Relaxed structures: Hg2SeTe

Biaxial strain was applied to Hg2SeTe in the (11-20) plane. Positive strain is tensile. Indices refer to the conventional cell of the ordered crystal (R3m). On the cubic axes of the simpler crystal in which Se and Te aren't told apart, (11-20) is of the type {110}. The atoms and the rest of the lattice relaxed, so that the only stress is the imposed one.

Hg2SeTe (R3m), +1.5% biaxial strain in the (11-20) plane, relaxed in r2SCAN (our DFT code):
{"group": "Cm", "cell": {"a": 7.936, "b": 4.449, "c": 15.173, "beta": 100.04}, "sites": [["Hg", "2a", 0.0074, 0.5, 0.5147], ["Hg", "2a", 0.2511, 0, 0.7498], ["Hg", "2a", 0.2535, 0.5, 0.2521], ["Hg", "2a", 0.4977, 0.5, 0.9873], ["Se", "2a", 0.0622, 0.5, 0.6942], ["Se", "2a", 0.3086, 0, 0.9307], ["Te", "2a", 0.0579, 0, 0.179], ["Te", "2a", 0.3117, 0.5, 0.4421]]}

Hg2SeTe (R3m), +1.5% biaxial strain in the (11-20) plane, relaxed in PBEsol (our DFT code):
{"group": "Cm", "cell": {"a": 7.862, "b": 4.407, "c": 15.05, "beta": 100.03}, "sites": [["Hg", "2a", 0.0074, 0.5, 0.5147], ["Hg", "2a", 0.2514, 0, 0.7498], ["Hg", "2a", 0.2532, 0.5, 0.2522], ["Hg", "2a", 0.4978, 0.5, 0.9874], ["Se", "2a", 0.0623, 0.5, 0.6941], ["Se", "2a", 0.3086, 0, 0.9309], ["Te", "2a", 0.0577, 0, 0.1791], ["Te", "2a", 0.3116, 0.5, 0.4419]]}

Hg2SeTe (R3m), +1.5% biaxial strain in the (11-20) plane, relaxed in HSE06 (our DFT code):
{"group": "Cm", "cell": {"a": 7.924, "b": 4.453, "c": 15.168, "beta": 100.03}, "sites": [["Hg", "2a", 0.0066, 0.5, 0.5136], ["Hg", "2a", 0.2505, 0, 0.7501], ["Hg", "2a", 0.2534, 0.5, 0.2519], ["Hg", "2a", 0.4973, 0.5, 0.9883], ["Se", "2a", 0.0625, 0.5, 0.6935], ["Se", "2a", 0.3089, 0, 0.9309], ["Te", "2a", 0.0587, 0, 0.1797], ["Te", "2a", 0.3122, 0.5, 0.442]]}

Hg2SeTe (R3m), +1.5% biaxial strain in the (11-20) plane, relaxed in HISS (our DFT code):
{"group": "Cm", "cell": {"a": 7.866, "b": 4.419, "c": 15.06, "beta": 100.03}, "sites": [["Hg", "2a", 0.0069, 0.5, 0.5138], ["Hg", "2a", 0.2506, 0, 0.7501], ["Hg", "2a", 0.2536, 0.5, 0.252], ["Hg", "2a", 0.4973, 0.5, 0.9882], ["Se", "2a", 0.0623, 0.5, 0.6936], ["Se", "2a", 0.3087, 0, 0.9309], ["Te", "2a", 0.0586, 0, 0.1795], ["Te", "2a", 0.3121, 0.5, 0.442]]}

Hg2SeTe (R3m), +3% biaxial strain in the (11-20) plane, relaxed in r2SCAN (our DFT code):
{"group": "Cm", "cell": {"a": 8.053, "b": 4.39, "c": 15.397, "beta": 100.04}, "sites": [["Hg", "2a", 0.0098, 0.5, 0.5152], ["Hg", "2a", 0.2519, 0, 0.7506], ["Hg", "2a", 0.2563, 0.5, 0.2528], ["Hg", "2a", 0.4992, 0.5, 0.9881], ["Se", "2a", 0.0599, 0.5, 0.6931], ["Se", "2a", 0.3069, 0, 0.93], ["Te", "2a", 0.0564, 0, 0.1787], ["Te", "2a", 0.3098, 0.5, 0.4415]]}

Hg2SeTe (R3m), +3% biaxial strain in the (11-20) plane, relaxed in PBEsol (our DFT code):
{"group": "Cm", "cell": {"a": 7.978, "b": 4.346, "c": 15.272, "beta": 100.03}, "sites": [["Hg", "2a", 0.0098, 0.5, 0.5153], ["Hg", "2a", 0.2526, 0, 0.7506], ["Hg", "2a", 0.2559, 0.5, 0.2528], ["Hg", "2a", 0.4994, 0.5, 0.988], ["Se", "2a", 0.0601, 0.5, 0.6931], ["Se", "2a", 0.3068, 0, 0.9302], ["Te", "2a", 0.056, 0, 0.1787], ["Te", "2a", 0.3095, 0.5, 0.4412]]}

Hg2SeTe (R3m), +3% biaxial strain in the (11-20) plane, relaxed in HSE06 (our DFT code):
{"group": "Cm", "cell": {"a": 8.041, "b": 4.405, "c": 15.392, "beta": 100.03}, "sites": [["Hg", "2a", 0.0085, 0.5, 0.5136], ["Hg", "2a", 0.2501, 0, 0.7508], ["Hg", "2a", 0.256, 0.5, 0.2525], ["Hg", "2a", 0.4975, 0.5, 0.9896], ["Se", "2a", 0.061, 0.5, 0.6924], ["Se", "2a", 0.3077, 0, 0.9302], ["Te", "2a", 0.058, 0, 0.1795], ["Te", "2a", 0.3111, 0.5, 0.4414]]}

Hg2SeTe (R3m), +3% biaxial strain in the (11-20) plane, relaxed in HISS (our DFT code):
{"group": "Cm", "cell": {"a": 7.982, "b": 4.371, "c": 15.283, "beta": 100.03}, "sites": [["Hg", "2a", 0.0088, 0.5, 0.5137], ["Hg", "2a", 0.2505, 0, 0.7508], ["Hg", "2a", 0.2563, 0.5, 0.2526], ["Hg", "2a", 0.4977, 0.5, 0.9896], ["Se", "2a", 0.0607, 0.5, 0.6924], ["Se", "2a", 0.3073, 0, 0.9302], ["Te", "2a", 0.0578, 0, 0.1793], ["Te", "2a", 0.3109, 0.5, 0.4414]]}

Hg2SeTe (R3m), +4.5% biaxial strain in the (11-20) plane, relaxed in r2SCAN (our DFT code):
{"group": "Cm", "cell": {"a": 8.17, "b": 4.338, "c": 15.622, "beta": 100.04}, "sites": [["Hg", "2a", 0.0121, 0.5, 0.5156], ["Hg", "2a", 0.2518, 0, 0.7513], ["Hg", "2a", 0.2588, 0.5, 0.2533], ["Hg", "2a", 0.4997, 0.5, 0.9888], ["Se", "2a", 0.0582, 0.5, 0.6922], ["Se", "2a", 0.3055, 0, 0.9294], ["Te", "2a", 0.0554, 0, 0.1785], ["Te", "2a", 0.3085, 0.5, 0.4409]]}

Hg2SeTe (R3m), +4.5% biaxial strain in the (11-20) plane, relaxed in PBEsol (our DFT code):
{"group": "Cm", "cell": {"a": 8.094, "b": 4.294, "c": 15.495, "beta": 100.03}, "sites": [["Hg", "2a", 0.0005, 0, 0.9888], ["Hg", "2a", 0.0117, 0.5, 0.5156], ["Hg", "2a", 0.2529, 0, 0.7512], ["Hg", "2a", 0.2584, 0.5, 0.2534], ["Se", "2a", 0.0582, 0.5, 0.6921], ["Se", "2a", 0.3055, 0, 0.9296], ["Te", "2a", 0.0549, 0, 0.1785], ["Te", "2a", 0.3079, 0.5, 0.4407]]}

Hg2SeTe (R3m), +4.5% biaxial strain in the (11-20) plane, relaxed in SG4 (VASP):
{"group": "Cm", "cell": {"a": 8.104, "b": 4.298, "c": 15.513, "beta": 100.03}, "sites": [["Hg", "2a", 0.0007, 0, 0.9891], ["Hg", "2a", 0.0117, 0.5, 0.5154], ["Hg", "2a", 0.2527, 0, 0.7513], ["Hg", "2a", 0.2587, 0.5, 0.2534], ["Se", "2a", 0.0579, 0.5, 0.6919], ["Se", "2a", 0.3055, 0, 0.9297], ["Te", "2a", 0.055, 0, 0.1786], ["Te", "2a", 0.3078, 0.5, 0.4405]]}

Hg2SeTe (R3m), +4.5% biaxial strain in the (11-20) plane, relaxed in HSE06 (our DFT code):
{"group": "Cm", "cell": {"a": 8.158, "b": 4.348, "c": 15.616, "beta": 100.03}, "sites": [["Hg", "2a", 0.0124, 0.5, 0.5149], ["Hg", "2a", 0.2497, 0, 0.7513], ["Hg", "2a", 0.2586, 0.5, 0.253], ["Hg", "2a", 0.4972, 0.5, 0.9891], ["Se", "2a", 0.0594, 0.5, 0.6918], ["Se", "2a", 0.306, 0, 0.9297], ["Te", "2a", 0.0565, 0, 0.1791], ["Te", "2a", 0.3101, 0.5, 0.441]]}

Hg2SeTe (R3m), +4.5% biaxial strain in the (11-20) plane, relaxed in HISS (our DFT code):
{"group": "Cm", "cell": {"a": 8.099, "b": 4.326, "c": 15.506, "beta": 100.03}, "sites": [["Hg", "2a", 0.0119, 0.5, 0.5139], ["Hg", "2a", 0.2492, 0, 0.7515], ["Hg", "2a", 0.2589, 0.5, 0.253], ["Hg", "2a", 0.4958, 0.5, 0.9904], ["Se", "2a", 0.06, 0.5, 0.6915], ["Se", "2a", 0.306, 0, 0.9296], ["Te", "2a", 0.0572, 0, 0.1792], ["Te", "2a", 0.3109, 0.5, 0.4409]]}

Hg2SeTe (R3m), +4.5% biaxial strain in the (11-20) plane, other dimensions held, relaxed in r2SCAN (our DFT code):
{"group": "Cm", "cell": {"a": 8.17, "b": 4.514, "c": 15.622, "beta": 100.04}, "sites": [["Hg", "2a", 0.0095, 0.5, 0.5143], ["Hg", "2a", 0.2481, 0, 0.7505], ["Hg", "2a", 0.255, 0.5, 0.2521], ["Hg", "2a", 0.495, 0.5, 0.988], ["Se", "2a", 0.0622, 0.5, 0.6928], ["Se", "2a", 0.3084, 0, 0.9302], ["Te", "2a", 0.0588, 0, 0.1799], ["Te", "2a", 0.3129, 0.5, 0.4422]]}

Hg2SeTe (R3m), +4.5% biaxial strain in the (11-20) plane, other dimensions held, relaxed in PBEsol (our DFT code):
{"group": "Cm", "cell": {"a": 8.094, "b": 4.472, "c": 15.495, "beta": 100.03}, "sites": [["Hg", "2a", 0.0087, 0.5, 0.514], ["Hg", "2a", 0.2496, 0, 0.7504], ["Hg", "2a", 0.2545, 0.5, 0.2522], ["Hg", "2a", 0.4963, 0.5, 0.9883], ["Se", "2a", 0.0622, 0.5, 0.6925], ["Se", "2a", 0.3085, 0, 0.9304], ["Te", "2a", 0.0583, 0, 0.1801], ["Te", "2a", 0.3122, 0.5, 0.4419]]}

Hg2SeTe (R3m), +4.5% biaxial strain in the (11-20) plane, other dimensions held, relaxed in HSE06 (our DFT code):
{"group": "Cm", "cell": {"a": 8.158, "b": 4.507, "c": 15.616, "beta": 100.03}, "sites": [["Hg", "2a", 0.0094, 0.5, 0.5128], ["Hg", "2a", 0.2461, 0, 0.7508], ["Hg", "2a", 0.2552, 0.5, 0.2519], ["Hg", "2a", 0.4923, 0.5, 0.9897], ["Se", "2a", 0.0637, 0.5, 0.692], ["Se", "2a", 0.3089, 0, 0.9303], ["Te", "2a", 0.0598, 0, 0.1804], ["Te", "2a", 0.3146, 0.5, 0.442]]}

Hg2SeTe (R3m), +4.5% biaxial strain in the (11-20) plane, other dimensions held, relaxed in HISS (our DFT code):
{"group": "Cm", "cell": {"a": 8.099, "b": 4.474, "c": 15.506, "beta": 100.03}, "sites": [["Hg", "2a", 0.0096, 0.5, 0.513], ["Hg", "2a", 0.2465, 0, 0.7509], ["Hg", "2a", 0.2555, 0.5, 0.2519], ["Hg", "2a", 0.4926, 0.5, 0.9896], ["Se", "2a", 0.0633, 0.5, 0.6921], ["Se", "2a", 0.3086, 0, 0.9303], ["Te", "2a", 0.0597, 0, 0.1802], ["Te", "2a", 0.3143, 0.5, 0.442]]}
